Relaxed structures: HfPdSi

The amount of W in HfPdSi was varied, by putting it in place of one Hf atom in cells of 48, 24 and 12 atoms. In each cell the atoms and the lattice relaxed.

HfPdSi (Pnma), relaxed in LDA (VASP):
{"group": "Pnma", "cell": {"a": 6.491, "b": 3.818, "c": 7.476}, "sites": [["Hf", "4c", 0.0276, 0.25, 0.8211], ["Pd", "4c", 0.1426, 0.25, 0.4386], ["Si", "4c", 0.2406, 0.75, 0.6244]]}

HfPdSi (Pnma), relaxed in vdW-DF2 (VASP):
{"group": "Pnma", "cell": {"a": 6.743, "b": 3.957, "c": 7.781}, "sites": [["Hf", "4c", 0.0301, 0.25, 0.8199], ["Pd", "4c", 0.144, 0.25, 0.4373], ["Si", "4c", 0.2473, 0.75, 0.6246]]}

HfPdSi (Pnma), relaxed in r2SCAN+D3(BJ)+SOC (our DFT code):
{"group": "Pnma", "cell": {"a": 6.541, "b": 3.842, "c": 7.53}, "sites": [["Hf", "4c", 0.0274, 0.25, 0.8212], ["Pd", "4c", 0.1426, 0.25, 0.4381], ["Si", "4c", 0.2409, 0.75, 0.6244]]}

W substituting for Hf in HfPdSi (Pnma), 6.25% W, relaxed in r2SCAN (our DFT code):
48
Lattice="-6.5324 0 -7.5352 6.5496 0 -7.55 -6.541 -7.7321 0.0074" pbc="T T T"
Pd -2.304 -2.881 -14.627
Hf -0.175 -0.964 -13.765
Hf -3.433 -4.825 -12.65
Si -1.564 -2.877 -12.256
Si -8.1 -6.766 -12.244
Pd -5.576 -6.766 -11.799
Pd -0.932 -4.796 -10.859
Pd -7.444 -4.849 -10.831
Pd -0.903 -0.95 -10.839
Si -4.908 -4.882 -10.357
Si 1.633 -0.917 -10.364
W -3.071 -6.766 -10.014
Hf -3.076 -2.886 -9.962
Hf -9.614 -6.766 -9.937
Hf -6.296 -6.766 -8.879
Hf -6.36 -2.908 -8.897
Hf 0.181 -2.891 -8.904
Si -1.744 -4.874 -8.534
Si -8.224 -4.846 -8.458
Si -1.683 -0.953 -8.466
Si 4.797 -0.925 -8.542
Pd -4.203 -4.844 -8.009
Pd -4.2 -0.969 -8.001
Pd 2.338 -0.955 -8.016
Pd -2.349 -6.766 -7.078
Pd -2.312 -2.918 -7.085
Pd -8.863 -6.766 -7.006
Si -11.385 -6.766 -6.62
Si -4.844 -6.766 -6.562
Si -4.831 -2.905 -6.614
Si 1.71 -2.894 -6.621
Hf -6.718 -4.841 -6.167
Hf -0.184 -4.835 -6.223
Hf -0.177 -0.958 -6.175
Hf -3.443 -4.834 -5.108
Hf -3.442 -0.974 -5.108
Hf 3.098 -0.965 -5.116
Si -1.572 -2.923 -4.713
Si -8.132 -6.766 -4.567
Pd -5.61 -6.766 -4.209
Pd -5.593 -2.876 -4.231
Pd 0.948 -2.923 -4.238
Pd -0.94 -1.003 -3.316
Si -4.963 -4.831 -2.824
Si 1.578 -0.969 -2.832
Hf -3.085 -2.914 -2.419
Hf -6.392 -6.766 -1.373
Pd -4.209 -4.83 -0.458

W substituting for Hf in HfPdSi (Pnma), 6.25% W, relaxed in PBEsol (our DFT code):
48
Lattice="-6.4901 0 -7.4999 6.5059 0 -7.5135 -6.498 -7.6934 0.0068" pbc="T T T"
Pd -2.29 -2.867 -14.561
Hf -0.175 -0.959 -13.703
Hf -3.414 -4.799 -12.588
Si -8.043 -6.732 -12.187
Si -1.55 -2.863 -12.2
Pd -5.538 -6.732 -11.739
Pd -7.396 -4.824 -10.784
Pd -0.928 -4.778 -10.809
Pd -0.898 -0.947 -10.791
Si -4.882 -4.856 -10.306
Si 1.616 -0.914 -10.312
W -3.051 -6.732 -9.963
Hf -9.55 -6.732 -9.895
Hf -3.055 -2.87 -9.918
Hf -6.317 -2.891 -8.85
Hf 0.181 -2.879 -8.857
Hf -6.264 -6.732 -8.833
Si -1.734 -4.847 -8.493
Si 4.764 -0.923 -8.5
Si -8.175 -4.821 -8.422
Si -1.677 -0.949 -8.429
Pd -4.178 -4.823 -7.968
Pd -4.174 -0.965 -7.96
Pd 2.32 -0.947 -7.975
Pd -2.298 -2.903 -7.054
Pd -8.805 -6.732 -6.982
Pd -2.331 -6.732 -7.047
Si -11.304 -6.732 -6.585
Si -4.796 -2.892 -6.578
Si 1.702 -2.878 -6.585
Si -4.809 -6.732 -6.533
Hf -0.183 -4.811 -6.196
Hf -6.675 -4.815 -6.143
Hf -0.177 -0.955 -6.15
Hf -3.422 -4.811 -5.081
Hf -3.422 -0.971 -5.081
Hf 3.076 -0.959 -5.088
Si -1.558 -2.907 -4.693
Si -8.077 -6.732 -4.563
Pd -5.572 -6.732 -4.19
Pd -5.558 -2.865 -4.204
Pd 0.94 -2.905 -4.211
Pd -0.936 -0.992 -3.303
Si -4.934 -4.808 -2.809
Si 1.564 -0.962 -2.816
Hf -3.063 -2.9 -2.411
Hf -6.346 -6.732 -1.361
Pd -4.182 -4.806 -0.453

W substituting for Hf in HfPdSi (Pnma), 6.25% W, relaxed in vdW-DF2 (VASP):
48
Lattice="-6.6979 0 -7.7503 6.7158 0 -7.7657 -6.7069 -7.9199 0.0077" pbc="T T T"
Pd -2.348 -2.952 -15.042
Hf -0.198 -0.985 -14.154
Hf -3.536 -4.938 -13.019
Si -8.346 -6.93 -12.595
Si -1.643 -2.945 -12.61
Pd -5.711 -6.93 -12.148
Pd -0.96 -4.905 -11.167
Pd -7.647 -4.967 -11.135
Pd -0.94 -0.973 -11.143
Si 1.713 -0.939 -10.657
Si -4.994 -5.001 -10.649
W -3.141 -6.93 -10.301
Hf -9.84 -6.93 -10.211
Hf -3.137 -2.956 -10.24
Hf -6.504 -2.979 -9.156
Hf 0.203 -2.961 -9.164
Hf -6.434 -6.93 -9.142
Si -1.75 -4.989 -8.781
Si 4.956 -0.951 -8.789
Si -8.393 -4.967 -8.703
Si -1.686 -0.973 -8.711
Pd -4.319 -4.953 -8.236
Pd -4.317 -0.99 -8.234
Pd 2.388 -0.987 -8.243
Pd -2.398 -6.93 -7.271
Pd -2.357 -2.988 -7.284
Pd -9.075 -6.93 -7.188
Si -11.713 -6.93 -6.809
Si -4.993 -2.972 -6.799
Si 1.714 -2.968 -6.806
Si -5.005 -6.93 -6.748
Hf -0.207 -4.954 -6.396
Hf -6.903 -4.956 -6.338
Hf -0.196 -0.984 -6.346
Hf -3.549 -4.952 -5.26
Hf -3.545 -1.002 -5.261
Hf 3.158 -0.988 -5.268
Si -1.652 -2.995 -4.852
Si -8.372 -6.93 -4.693
Pd 0.983 -2.995 -4.366
Pd -5.724 -2.945 -4.359
Pd -5.744 -6.93 -4.333
Pd -0.969 -1.035 -3.409
Si -5.051 -4.947 -2.901
Si 1.656 -0.993 -2.909
Hf -3.146 -2.984 -2.482
Hf -6.54 -6.93 -1.417
Pd -4.326 -4.95 -0.476

W substituting for Hf in HfPdSi (Pnma), 6.25% W, relaxed in r2SCAN+D3(BJ)+SOC (our DFT code):
48
Lattice="-6.4952 0 -7.5014 6.512 0 -7.5158 -6.5036 -7.6887 0.0072" pbc="T T T"
Pd -2.291 -2.865 -14.561
Hf -0.175 -0.959 -13.705
Hf -3.415 -4.798 -12.59
Si -8.054 -6.728 -12.191
Si -1.555 -2.861 -12.202
Pd -5.545 -6.728 -11.746
Pd -7.403 -4.821 -10.783
Pd -0.926 -4.77 -10.81
Pd -0.899 -0.945 -10.79
Si -4.882 -4.853 -10.308
Si 1.621 -0.913 -10.315
W -3.054 -6.728 -9.971
Hf -9.558 -6.728 -9.896
Hf -3.058 -2.87 -9.919
Hf -6.323 -2.891 -8.853
Hf 0.18 -2.876 -8.86
Hf -6.263 -6.728 -8.836
Si -1.732 -4.845 -8.496
Si 4.771 -0.921 -8.503
Si -8.177 -4.818 -8.423
Si -1.674 -0.948 -8.43
Pd -4.18 -4.816 -7.972
Pd -4.177 -0.963 -7.964
Pd 2.323 -0.951 -7.979
Pd -2.3 -2.901 -7.053
Pd -8.812 -6.728 -6.978
Pd -2.334 -6.728 -7.046
Si -11.32 -6.728 -6.587
Si -4.804 -2.889 -6.581
Si 1.7 -2.878 -6.588
Si -4.816 -6.728 -6.532
Hf -0.183 -4.808 -6.196
Hf -0.177 -0.953 -6.15
Hf -6.68 -4.813 -6.143
Hf -3.425 -4.807 -5.083
Hf -3.423 -0.968 -5.082
Hf 3.079 -0.959 -5.09
Si -1.563 -2.905 -4.694
Si -8.084 -6.728 -4.556
Pd -5.576 -6.728 -4.191
Pd -5.561 -2.861 -4.211
Pd 0.943 -2.906 -4.218
Pd -0.934 -0.996 -3.301
Si -4.935 -4.803 -2.81
Si 1.569 -0.963 -2.817
Hf -3.066 -2.897 -2.411
Hf -6.353 -6.728 -1.362
Pd -4.185 -4.804 -0.456

W substituting for Hf in HfPdSi (Pnma), 6.25% W, relaxed in HSE06 (our DFT code):
48
Lattice="-6.5405 0 -7.526 6.5587 0 -7.5416 -6.5496 -7.7389 0.0078" pbc="T T T"
Pd -2.307 -2.881 -14.616
Hf -0.173 -0.963 -13.746
Hf -3.435 -4.828 -12.643
Si -8.111 -6.772 -12.228
Si -1.569 -2.877 -12.243
Pd -5.577 -6.772 -11.781
Pd -7.452 -4.854 -10.819
Pd -0.933 -4.797 -10.849
Pd -0.903 -0.95 -10.827
Si 1.642 -0.914 -10.353
Si -4.907 -4.89 -10.345
W -3.07 -6.772 -9.986
Hf -9.627 -6.772 -9.92
Hf -3.08 -2.891 -9.946
Hf -6.305 -6.772 -8.875
Hf -6.37 -2.91 -8.889
Hf 0.18 -2.895 -8.897
Si -1.745 -4.882 -8.525
Si -1.678 -0.953 -8.451
Si 4.805 -0.922 -8.533
Si -8.228 -4.851 -8.443
Pd -4.209 -4.848 -7.998
Pd -4.2 -0.969 -7.988
Pd 2.341 -0.956 -8.006
Pd -2.364 -6.772 -7.073
Pd -2.316 -2.923 -7.082
Pd -8.879 -6.772 -6.997
Si -11.406 -6.772 -6.616
Si -4.86 -6.772 -6.558
Si -4.843 -2.908 -6.607
Si 1.707 -2.897 -6.615
Hf -6.726 -4.845 -6.152
Hf -0.182 -4.841 -6.212
Hf -0.176 -0.959 -6.16
Hf -3.445 -4.838 -5.109
Hf -3.444 -0.976 -5.109
Hf 3.104 -0.966 -5.117
Si -1.578 -2.927 -4.709
Si -8.147 -6.772 -4.548
Pd -5.615 -6.772 -4.203
Pd -5.599 -2.878 -4.222
Pd 0.95 -2.926 -4.23
Pd -0.942 -1.007 -3.316
Si -4.965 -4.835 -2.822
Si 1.585 -0.969 -2.829
Hf -3.089 -2.913 -2.412
Hf -6.405 -6.772 -1.377
Pd -4.209 -4.835 -0.455

W substituting for Hf in HfPdSi (Pnma), 12.5% W, relaxed in r2SCAN (our DFT code):
24
Lattice="-6.5126 -3.8617 0.0163 6.5126 -3.8617 -0.0163 -0.0189 3.8617 7.5234" pbc="T T T"
Pd 4.173 -2.896 0.444
Pd -2.303 -2.896 0.511
Si -4.833 -2.896 0.893
Si 1.693 -2.896 0.971
Hf -0.199 -4.813 1.336
Hf -0.199 -0.979 1.336
Hf -3.435 -0.997 2.447
Hf 3.078 -0.934 2.43
Si 4.926 -2.896 2.794
Si -1.563 -2.896 2.96
Pd 0.955 -2.896 3.325
Pd 0.939 0.965 3.258
Pd -0.94 -4.864 4.226
Pd -0.94 -0.929 4.226
Si -4.922 -1.015 4.726
Si 1.59 -0.916 4.71
W -3.079 -2.896 5.058
Hf 3.432 -2.896 5.102
Hf 0.127 -2.896 6.135
Hf 0.206 0.965 6.182
Si 4.754 -0.939 6.536
Si -1.759 -0.992 6.552
Pd -4.221 -0.974 7.067
Pd 2.292 -0.957 7.051

W substituting for Hf in HfPdSi (Pnma), 12.5% W, relaxed in PBEsol (our DFT code):
24
Lattice="-6.4724 -3.8418 0.0138 6.4724 -3.8418 -0.0138 -0.0161 3.8418 7.4885" pbc="T T T"
Pd 4.149 -2.881 0.439
Pd -2.29 -2.881 0.5
Si -4.796 -2.881 0.894
Si 1.686 -2.881 0.968
Hf -0.197 -4.791 1.326
Hf -0.197 -0.972 1.326
Hf -3.414 -0.987 2.435
Hf 3.058 -0.934 2.421
Si 4.902 -2.881 2.782
Si -1.551 -2.881 2.929
Pd 0.948 -2.881 3.314
Pd 0.934 0.96 3.252
Pd -0.934 -4.832 4.205
Pd -0.934 -0.931 4.205
Si -4.894 -1.008 4.705
Si 1.578 -0.913 4.691
W -3.057 -2.881 5.038
Hf 3.413 -2.881 5.075
Hf 0.134 -2.881 6.113
Hf 0.2 0.96 6.159
Si -1.746 -0.985 6.522
Si 4.727 -0.936 6.508
Pd -4.192 -0.972 7.035
Pd 2.281 -0.949 7.021

W substituting for Hf in HfPdSi (Pnma), 12.5% W, relaxed in vdW-DF2 (VASP):
24
Lattice="-6.6783 -3.9577 0.0177 6.6783 -3.9577 -0.0177 -0.0205 3.9577 7.739" pbc="T T T"
Pd -2.347 -2.968 0.545
Pd 4.291 -2.968 0.461
Si -4.994 -2.968 0.921
Si 1.702 -2.968 1
Hf -0.219 -4.933 1.376
Hf -0.219 -1.004 1.376
Hf -3.538 -1.017 2.512
Hf 3.14 -0.962 2.494
Si 5.011 -2.968 2.87
Si -1.633 -2.968 3.048
Pd 0.971 0.989 3.334
Pd 0.987 -2.968 3.419
Pd -0.972 -4.99 4.349
Pd -0.972 -0.946 4.349
Si 1.664 -0.936 4.849
Si -5.014 -1.043 4.866
W -3.151 -2.968 5.201
Hf 3.534 -2.968 5.256
Hf 0.138 -2.968 6.308
Hf 0.233 0.989 6.35
Si -1.77 -1.011 6.737
Si 4.909 -0.968 6.72
Pd -4.338 -0.989 7.272
Pd 2.34 -0.99 7.254

W substituting for Hf in HfPdSi (Pnma), 12.5% W, relaxed in r2SCAN+D3(BJ)+SOC (our DFT code):
24
Lattice="-6.4765 -3.8394 0.0154 6.4765 -3.8394 -0.0154 -0.0179 3.8394 7.4899" pbc="T T T"
Pd 4.149 -2.88 0.442
Pd -2.291 -2.88 0.505
Si -4.805 -2.88 0.893
Si 1.683 -2.88 0.969
Hf -0.198 -4.786 1.328
Hf -0.198 -0.973 1.328
Hf -3.417 -0.989 2.437
Hf 3.06 -0.931 2.422
Si 4.9 -2.88 2.78
Si -1.555 -2.88 2.936
Pd 0.934 0.96 3.247
Pd 0.948 -2.88 3.311
Pd -0.933 -4.833 4.208
Pd -0.933 -0.926 4.208
Si -4.895 -1.007 4.707
Si 1.581 -0.912 4.691
W -3.062 -2.88 5.035
Hf 3.414 -2.88 5.076
Hf 0.13 -2.88 6.112
Hf 0.204 0.96 6.158
Si -1.746 -0.985 6.523
Si 4.73 -0.935 6.507
Pd -4.196 -0.967 7.036
Pd 2.28 -0.952 7.02

W substituting for Hf in HfPdSi (Pnma), 12.5% W, relaxed in HSE06 (our DFT code):
24
Lattice="-6.5226 -3.8616 0.017 6.5226 -3.8616 -0.017 -0.0198 3.8616 7.5144" pbc="T T T"
Pd 4.169 -2.896 0.44
Pd -2.305 -2.896 0.507
Si -4.84 -2.896 0.89
Si 1.693 -2.896 0.969
Hf -0.198 -4.812 1.335
Hf -0.198 -0.98 1.335
Hf -3.437 -0.999 2.442
Hf 3.085 -0.931 2.425
Si 4.925 -2.896 2.789
Si -1.565 -2.896 2.967
Pd 0.957 -2.896 3.326
Pd 0.935 0.965 3.257
Pd -0.939 -4.867 4.219
Pd -0.939 -0.925 4.219
Si -4.922 -1.018 4.723
Si 1.601 -0.913 4.706
W -3.084 -2.896 5.059
Hf 3.436 -2.896 5.099
Hf 0.119 -2.896 6.125
Hf 0.209 0.965 6.168
Si -1.765 -0.995 6.544
Si 4.758 -0.936 6.527
Pd 2.295 -0.96 7.043
Pd -4.227 -0.971 7.06

W substituting for Hf in HfPdSi (Pnma), 25% W, relaxed in r2SCAN (our DFT code):
12
Lattice="0 -3.8268 0 -6.485 0 0.0326 0.0382 0 -7.5032" pbc="T T T"
Pd -2.27 -2.87 -7.003
Si -4.76 -2.87 -6.549
Hf -0.183 -0.957 -6.194
Hf -3.391 -0.957 -5.007
Si -1.53 -2.87 -4.589
Pd -5.507 -2.87 -4.191
Pd -0.889 -0.957 -3.287
Si -4.837 -0.957 -2.738
W -3.037 -2.87 -2.489
Hf -6.297 -2.87 -1.328
Si -1.792 -0.957 -1.016
Pd -4.188 -0.957 -0.432

W substituting for Hf in HfPdSi (Pnma), 25% W, relaxed in PBEsol (our DFT code):
12
Lattice="0 -3.8183 0 -6.4393 0 0.0336 0.0393 0 -7.4596" pbc="T T T"
Pd -2.255 -2.864 -6.97
Si -4.727 -2.864 -6.509
Hf -0.177 -0.955 -6.155
Hf -3.368 -0.955 -4.985
Si -1.52 -2.864 -4.571
Pd -5.467 -2.864 -4.158
Pd -0.887 -0.955 -3.271
Si -4.804 -0.955 -2.726
W -3.013 -2.864 -2.461
Hf -6.255 -2.864 -1.318
Si -1.77 -0.955 -1.004
Pd -4.157 -0.955 -0.429

W substituting for Hf in HfPdSi (Pnma), 25% W, relaxed in LDA (VASP):
12
Lattice="0 -3.7983 0 -6.3965 0 0.0345 0.0403 0 -7.4102" pbc="T T T"
Pd -2.238 -2.849 -6.921
Si -4.698 -2.849 -6.466
Hf -0.175 -0.95 -6.111
Hf -3.346 -0.95 -4.955
Si -1.511 -2.849 -4.542
Pd -5.431 -2.849 -4.13
Pd -0.879 -0.95 -3.252
Si -4.772 -0.95 -2.709
W -2.991 -2.849 -2.44
Hf -6.213 -2.849 -1.311
Si -1.752 -0.95 -0.994
Pd -4.131 -0.95 -0.424

W substituting for Hf in HfPdSi (Pnma), 25% W, relaxed in vdW-DF2 (VASP):
12
Lattice="0 -3.9268 0 -6.6497 0 0.0391 0.0456 0 -7.7227" pbc="T T T"
Pd -2.307 -2.945 -7.181
Si -4.913 -2.945 -6.739
Hf -0.195 -0.982 -6.377
Hf -3.486 -0.982 -5.148
Si -1.59 -2.945 -4.724
Pd -5.636 -2.945 -4.327
Pd -0.91 -0.982 -3.382
Si -4.928 -0.982 -2.803
W -3.104 -2.945 -2.571
Hf -6.449 -2.945 -1.366
Si -1.808 -0.982 -1.049
Pd -4.3 -0.982 -0.434

W substituting for Hf in HfPdSi (Pnma), 25% W, relaxed in r2SCAN+D3(BJ)+SOC (our DFT code):
12
Lattice="0 -3.8075 0 -6.4486 0 0.0328 0.0383 0 -7.4697" pbc="T T T"
Pd -2.254 -2.856 -6.973
Si -4.732 -2.856 -6.518
Hf -0.18 -0.952 -6.167
Hf -3.371 -0.952 -4.982
Si -1.521 -2.856 -4.577
Pd -5.476 -2.856 -4.173
Pd -0.885 -0.952 -3.272
Si -4.815 -0.952 -2.727
W -3.02 -2.856 -2.475
Hf -6.262 -2.856 -1.319
Si -1.78 -0.952 -1.009
Pd -4.168 -0.952 -0.43

W substituting for Hf in HfPdSi (Pnma), 25% W, relaxed in HSE06 (our DFT code):
12
Lattice="0 -3.8293 0 -6.4867 0 0.0329 0.0385 0 -7.488" pbc="T T T"
Pd -2.271 -2.872 -6.989
Si -4.763 -2.872 -6.541
Hf -0.181 -0.957 -6.181
Hf -3.389 -0.957 -4.998
Si -1.535 -2.872 -4.568
Pd -5.504 -2.872 -4.178
Pd -0.892 -0.957 -3.288
Si -4.832 -0.957 -2.73
W -3.037 -2.872 -2.475
Hf -6.3 -2.872 -1.334
Si -1.797 -0.957 -1.017
Pd -4.189 -0.957 -0.433
